Relaxed structures: Te

One point defect at a time was put into pure Te: Te vacancy; C interstitial. The perfect cell has 27 atoms. Its lattice was held, and the atoms relaxed.

A neutral Te vacancy in Te (P3221), 27-atom cell, relaxed in r2SCAN+D3(BJ) (VASP):
{"group": "C2", "cell": {"a": 14.175, "b": 13.396, "c": 9.752, "beta": 94.45}, "sites": [["Te", "2b", 0, 0.2826, 0.5], ["Te", "2b", 0, 0.6387, 0.5], ["Te", "4c", 0.0119, 0.932, 0.8615], ["Te", "4c", 0.014, 0.6003, 0.8579], ["Te", "4c", 0.0158, 0.2707, 0.8577], ["Te", "4c", 0.129, 0.0906, 0.4717], ["Te", "4c", 0.1502, 0.7727, 0.4753], ["Te", "4c", 0.152, 0.4291, 0.4716], ["Te", "4c", 0.1661, 0.1369, 0.8304], ["Te", "4c", 0.168, 0.8014, 0.8342], ["Te", "4c", 0.1687, 0.4709, 0.8291], ["Te", "4c", 0.1776, 0.1061, 0.2056], ["Te", "4c", 0.1781, 0.4325, 0.1932], ["Te", "4c", 0.1785, 0.7659, 0.1964]]}

A neutral C interstitial in Te (P3221), 27-atom cell, relaxed in r2SCAN+D3(BJ) (VASP):
28
Lattice="0 7.7345 5.9394 -6.6982 3.8672 -5.9394 -6.6982 -3.8672 5.9394" pbc="T T T"
Te -7.457 2.517 -2.769
C -5.268 5.399 -2.12
Te -9.378 0.861 -1.174
Te -4.989 0.925 -0.933
Te -7.035 4.686 -0.903
Te -9.592 3.425 0.723
Te -3.204 -0.127 0.949
Te -7.729 -0.042 0.928
Te -7.878 7.611 0.94
Te -5.21 3.65 1.193
Te -12.094 0.442 1.8
Te -9.649 5.871 2.261
Te -5 -1.232 2.902
Te -2.649 2.842 2.899
Te -9.491 -0.99 2.998
Te -7.126 2.762 3.049
Te -5.084 6.737 2.955
Te -12.267 3.58 3.365
Te -7.223 -3.008 4.805
Te -9.921 1.127 4.796
Te -7.356 4.927 4.827
Te -4.84 0.69 4.921
Te -2.817 4.866 4.852
Te -12.161 5.942 5.706
Te -5.621 3.88 6.753
Te -7.53 -0.13 6.881
Te -10.299 4.171 6.878
Te -7.463 2.933 8.661

A neutral C interstitial in Te (P3221), 27-atom cell, relaxed in PBE+D3(BJ) (VASP):
28
Lattice="0 7.4667 5.9747 -6.4664 3.7334 -5.9747 -6.4664 -3.7334 5.9747" pbc="T T T"
Te -7.24 2.408 -2.712
C -5.081 5.369 -2.016
Te -4.819 0.942 -0.951
Te -6.875 4.578 -0.819
Te -9.345 3.301 0.776
Te -2.955 -0.154 0.915
Te -7.413 -0.113 0.951
Te -7.501 7.403 0.958
Te -4.965 3.471 1.22
Te -11.613 0.564 1.964
Te -9.315 5.703 2.382
Te -4.819 -1.226 2.846
Te -2.522 2.623 2.887
Te -4.956 6.454 2.922
Te -6.97 2.545 3.025
Te -9.225 -1.013 3.083
Te -11.835 3.688 3.439
Te -7.113 -2.862 4.703
Te -2.748 4.676 4.844
Te -7.129 4.753 4.8
Te -9.136 8.177 4.8
Te -4.77 0.731 4.89
Te -9.528 1.202 4.948
Te -11.743 5.811 5.774
Te -5.311 3.702 6.718
Te -7.176 -0.175 6.796
Te -9.84 3.921 6.853
Te -7.243 2.731 8.583
